Relaxed structures: BiFe2AlO6

One point defect at a time was put into BiFe2AlO6: Al vacancy; Al-on-Fe antisite (site 1 of 2); Fe interstitial. The perfect cell has 40 atoms. Its lattice was held, and the atoms relaxed.

BiFe2AlO6 (R3), spin-polarized, relaxed in PBE (VASP):
{"group": "R3", "cell": {"a": 5.256, "c": 14.128}, "sites": [["Al", "3a", 0, 0, 0.4811], ["Bi", "3a", 0, 0, 0.0035], ["Fe", "3a", 0, 0, 0.2714], ["Fe", "3a", 0, 0, 0.786], ["O", "9b", 0.0054, 0.6711, 0.5451], ["O", "9b", 0.0284, 0.4251, 0.0563]]}

A neutral Al vacancy in BiFe2AlO6 (R3), 40-atom cell, spin-polarized, relaxed in PBE (VASP):
{"group": "R3", "cell": {"a": 10.513, "c": 14.128}, "sites": [["Al", "9b", 0.1574, 0.82, 0.8516], ["Bi", "3a", 0, 0, 0.9918], ["Bi", "9b", 0.1647, 0.8172, 0.3278], ["Fe", "3a", 0, 0, 0.2142], ["Fe", "3a", 0, 0, 0.7362], ["Fe", "9b", 0.0009, 0.4883, 0.7295], ["Fe", "9b", 0.0026, 0.4869, 0.2127], ["O", "9b", 0.0015, 0.1647, 0.7975], ["O", "9b", 0.0066, 0.6718, 0.1164], ["O", "9b", 0.0221, 0.3892, 0.6128], ["O", "9b", 0.0222, 0.2147, 0.4502], ["O", "9b", 0.0723, 0.8928, 0.6201], ["O", "9b", 0.1279, 0.6689, 0.6013], ["O", "9b", 0.1656, 0.0099, 0.1208], ["O", "9b", 0.1778, 0.1461, 0.2774]]}

A neutral Al-on-Fe antisite (site 1 of 2) in BiFe2AlO6 (R3), 40-atom cell, spin-polarized, relaxed in PBE (VASP):
{"group": "R3", "cell": {"a": 10.513, "c": 14.128}, "sites": [["Al", "3a", 0, 0, 0.2068], ["Al", "3a", 0, 0, 0.5198], ["Al", "9b", 0.1636, 0.8256, 0.8533], ["Bi", "3a", 0, 0, 0.9887], ["Bi", "9b", 0.0012, 0.5055, 0.9966], ["Fe", "3a", 0, 0, 0.7316], ["Fe", "9b", 0.0048, 0.5002, 0.7298], ["Fe", "9b", 0.1617, 0.334, 0.5486], ["O", "9b", 0.0007, 0.1676, 0.4542], ["O", "9b", 0.0019, 0.6639, 0.1219], ["O", "9b", 0.0044, 0.1699, 0.7934], ["O", "9b", 0.0124, 0.7943, 0.9465], ["O", "9b", 0.0222, 0.3078, 0.9456], ["O", "9b", 0.0375, 0.8834, 0.6107], ["O", "9b", 0.1588, 0.0051, 0.1201], ["O", "9b", 0.1696, 0.1372, 0.2689]]}

A neutral Fe interstitial in BiFe2AlO6 (R3), 40-atom cell, spin-polarized, relaxed in PBE (VASP):
{"group": "R3", "cell": {"a": 10.513, "c": 14.128}, "sites": [["Al", "3a", 0, 0, 0.5324], ["Al", "9b", 0.164, 0.8251, 0.8556], ["Bi", "3a", 0, 0, 0.9813], ["Bi", "9b", 0.172, 0.819, 0.3323], ["Fe", "3a", 0, 0, 0.1864], ["Fe", "3a", 0, 0, 0.3538], ["Fe", "3a", 0, 0, 0.7389], ["Fe", "9b", 0.0089, 0.5046, 0.7292], ["Fe", "9b", 0.1645, 0.3402, 0.5468], ["O", "9b", 0.0029, 0.6683, 0.4587], ["O", "9b", 0.004, 0.1683, 0.7998], ["O", "9b", 0.0141, 0.3751, 0.611], ["O", "9b", 0.0161, 0.7969, 0.9491], ["O", "9b", 0.0535, 0.8946, 0.6138], ["O", "9b", 0.1567, 0.0075, 0.447], ["O", "9b", 0.168, 0.1465, 0.2713], ["O", "9b", 0.1719, 0.0117, 0.1155]]}
